Crystal record: WNiSi4 (C2/m)

WNiSi4 was built from RuNiSi4 (C2/m; itself made from NiSi2 by substitution) by replacing Ru by W.

Structure relaxed by PBE in the program VASP. Relaxed separately: the machine-learned potential PET-OMat-S and MS2 (GPAW).

Computing times, on virtual CPUs of a shared server
Method | k-points | One run
PBE (VASP) | 8×8×5 | not given
MS2 (GPAW) | 8×8×5 | 11 min on 8 CPUs
PET-OMat-S | n/a | under 1 s on 1 CPU
One run is the wall time to compute the 12-atom cell from scratch, at fixed geometry with those k-points, plus any analysis of its bands, orbitals and charges, which differs between methods.

The density of states is a broadened average over interpolated bands, and can be 20% or more from the value at the Fermi level itself. The properties listed below are for a state with no moment on Ni.

The crystal is monoclinic (C2/m). Its primitive cell in POSCAR format:
WNiSi4
1.0
6.4232 -1.7646 0.5125
6.4232 1.7646 0.5125
-0.647 0 7.5692
Si Ni W
8 2 2
Direct
0.1861 0.1861 0.0864
0.2999 0.2999 0.4045
0.7001 0.7001 0.5955
0.8139 0.8139 0.9136
0.4501 0.4501 0.8296
0.5499 0.5499 0.1704
0.9188 0.9188 0.2705
0.0812 0.0812 0.7295
0.6327 0.6327 0.9033
0.3673 0.3673 0.0967
0.101 0.101 0.3999
0.899 0.899 0.6001

Method | Formation energy (eV/atom) | Volume per atom (Å³) | Bulk modulus (GPa) | Density of states within 0.4 eV of E_F (states/eV per atom)
PBE | −0.177 | 14.40 | n/a | 0.30
PET-OMat-S | −0.158 | 14.39 | 162 | n/a
MS2 | n/a | 14.11 | n/a | 0.28

It has no band gap in PBE.

At 0 K, PET-OMat-S finds no imaginary vibration in a supercell of 48 atoms.